Relaxed structures: Ni3In2Bi

In Ni3In2Bi, every In atom was replaced by Al, Ag or Au. Each began in the structure of Ni3In2Bi, and the atoms and the lattice relaxed within its symmetry.

Ni3In2Bi (P-6m2), relaxed in BEEF-vdW (VASP):
{"group": "P-6m2", "cell": {"a": 5.416, "c": 4.455}, "sites": [["Bi", "1b", 0, 0, 0.5], ["In", "1d", "1/3", "2/3", 0.5], ["In", "1e", "2/3", "1/3", 0], ["Ni", "3j", 0.1699, 0.3398, 0]]}

Ni3In2Bi (P-6m2), relaxed in HSE06 (our DFT code):
{"group": "P-6m2", "cell": {"a": 5.337, "c": 4.3}, "sites": [["Bi", "1b", 0, 0, 0.5], ["In", "1d", "1/3", "2/3", 0.5], ["In", "1e", "2/3", "1/3", 0], ["Ni", "3j", 0.1677, 0.3353, 0]]}

Ni3In2Bi (P-6m2), relaxed in HISS (our DFT code):
{"group": "P-6m2", "cell": {"a": 5.315, "c": 4.263}, "sites": [["Bi", "1b", 0, 0, 0.5], ["In", "1d", "1/3", "2/3", 0.5], ["In", "1e", "2/3", "1/3", 0], ["Ni", "3j", 0.1672, 0.3344, 0]]}

Ni3In2Bi (P-6m2), relaxed in optB88-vdW (SIESTA):
{"group": "P-6m2", "cell": {"a": 5.38, "c": 4.445}, "sites": [["Bi", "1b", 0, 0, 0.5], ["In", "1d", "1/3", "2/3", 0.5], ["In", "1e", "2/3", "1/3", 0], ["Ni", "3j", 0.1705, 0.341, 0]]}

Ni3Al2Bi (P-6m2), relaxed in PBEsol (our DFT code):
{"group": "P-6m2", "cell": {"a": 5.037, "c": 4.224}, "sites": [["Al", "1d", "1/3", "2/3", 0.5], ["Al", "1e", "2/3", "1/3", 0], ["Bi", "1b", 0, 0, 0.5], ["Ni", "3j", 0.1726, 0.3451, 0]]}

Ni3Al2Bi (P-6m2), relaxed in HSE06 (our DFT code):
{"group": "P-6m2", "cell": {"a": 5.062, "c": 4.186}, "sites": [["Al", "1d", "1/3", "2/3", 0.5], ["Al", "1e", "2/3", "1/3", 0], ["Bi", "1b", 0, 0, 0.5], ["Ni", "3j", 0.1719, 0.3438, 0]]}

Ni3Al2Bi (P-6m2), relaxed in HISS (our DFT code):
{"group": "P-6m2", "cell": {"a": 5.046, "c": 4.153}, "sites": [["Al", "1d", "1/3", "2/3", 0.5], ["Al", "1e", "2/3", "1/3", 0], ["Bi", "1b", 0, 0, 0.5], ["Ni", "3j", 0.1715, 0.343, 0]]}

Ni3Ag2Bi (P-6m2), relaxed in PBEsol (our DFT code):
{"group": "P-6m2", "cell": {"a": 5.108, "c": 4.373}, "sites": [["Ag", "1d", "1/3", "2/3", 0.5], ["Ag", "1e", "2/3", "1/3", 0], ["Bi", "1b", 0, 0, 0.5], ["Ni", "3j", 0.1706, 0.3412, 0]]}

Ni3Ag2Bi (P-6m2), relaxed in HSE06 (our DFT code):
{"group": "P-6m2", "cell": {"a": 5.195, "c": 4.319}, "sites": [["Ag", "1d", "1/3", "2/3", 0.5], ["Ag", "1e", "2/3", "1/3", 0], ["Bi", "1b", 0, 0, 0.5], ["Ni", "3j", 0.1677, 0.3354, 0]]}

Ni3Ag2Bi (P-6m2), relaxed in HISS (our DFT code):
{"group": "P-6m2", "cell": {"a": 5.194, "c": 4.283}, "sites": [["Ag", "1d", "1/3", "2/3", 0.5], ["Ag", "1e", "2/3", "1/3", 0], ["Bi", "1b", 0, 0, 0.5], ["Ni", "3j", 0.1665, 0.333, 0]]}

Ni3Au2Bi (P-6m2), relaxed in PBEsol (our DFT code):
{"group": "P-6m2", "cell": {"a": 5.096, "c": 4.396}, "sites": [["Au", "1d", "1/3", "2/3", 0.5], ["Au", "1e", "2/3", "1/3", 0], ["Bi", "1b", 0, 0, 0.5], ["Ni", "3j", 0.1705, 0.341, 0]]}

Ni3Au2Bi (P-6m2), relaxed in BEEF-vdW (VASP):
{"group": "P-6m2", "cell": {"a": 5.234, "c": 4.511}, "sites": [["Au", "1d", "1/3", "2/3", 0.5], ["Au", "1e", "2/3", "1/3", 0], ["Bi", "1b", 0, 0, 0.5], ["Ni", "3j", 0.1707, 0.3415, 0]]}

Ni3Au2Bi (P-6m2), relaxed in HSE06 (our DFT code):
{"group": "P-6m2", "cell": {"a": 5.163, "c": 4.333}, "sites": [["Au", "1d", "1/3", "2/3", 0.5], ["Au", "1e", "2/3", "1/3", 0], ["Bi", "1b", 0, 0, 0.5], ["Ni", "3j", 0.1685, 0.337, 0]]}

Ni3Au2Bi (P-6m2), relaxed in HISS (our DFT code):
{"group": "P-6m2", "cell": {"a": 5.154, "c": 4.297}, "sites": [["Au", "1d", "1/3", "2/3", 0.5], ["Au", "1e", "2/3", "1/3", 0], ["Bi", "1b", 0, 0, 0.5], ["Ni", "3j", 0.1677, 0.3353, 0]]}

Ni3Au2Bi (P-6m2), relaxed in optB88-vdW (SIESTA):
{"group": "P-6m2", "cell": {"a": 5.196, "c": 4.476}, "sites": [["Au", "1d", "1/3", "2/3", 0.5], ["Au", "1e", "2/3", "1/3", 0], ["Bi", "1b", 0, 0, 0.5], ["Ni", "3j", 0.1713, 0.3427, 0]]}

Ni3Ag2Bi (P-6m2), held on the lattice of Ni3In2Bi, relaxed in r2SCAN (our DFT code):
{"group": "P-6m2", "cell": {"a": 5.315, "c": 4.362}, "sites": [["Ag", "1d", "1/3", "2/3", 0.5], ["Ag", "1e", "2/3", "1/3", 0], ["Bi", "1b", 0, 0, 0.5], ["Ni", "3j", 0.1718, 0.3436, 0]]}

Ni3Ag2Bi (P-6m2), held on the lattice of Ni3In2Bi, relaxed in PBEsol (our DFT code):
{"group": "P-6m2", "cell": {"a": 5.284, "c": 4.345}, "sites": [["Ag", "1d", "1/3", "2/3", 0.5], ["Ag", "1e", "2/3", "1/3", 0], ["Bi", "1b", 0, 0, 0.5], ["Ni", "3j", 0.1722, 0.3444, 0]]}

Ni3Ag2Bi (P-6m2), held on the lattice of Ni3In2Bi, relaxed in HSE06 (our DFT code):
{"group": "P-6m2", "cell": {"a": 5.337, "c": 4.3}, "sites": [["Ag", "1d", "1/3", "2/3", 0.5], ["Ag", "1e", "2/3", "1/3", 0], ["Bi", "1b", 0, 0, 0.5], ["Ni", "3j", 0.1679, 0.3359, 0]]}

Ni3Ag2Bi (P-6m2), held on the lattice of Ni3In2Bi, relaxed in HISS (our DFT code):
{"group": "P-6m2", "cell": {"a": 5.316, "c": 4.263}, "sites": [["Ag", "1d", "1/3", "2/3", 0.5], ["Ag", "1e", "2/3", "1/3", 0], ["Bi", "1b", 0, 0, 0.5], ["Ni", "3j", 0.166, 0.332, 0]]}
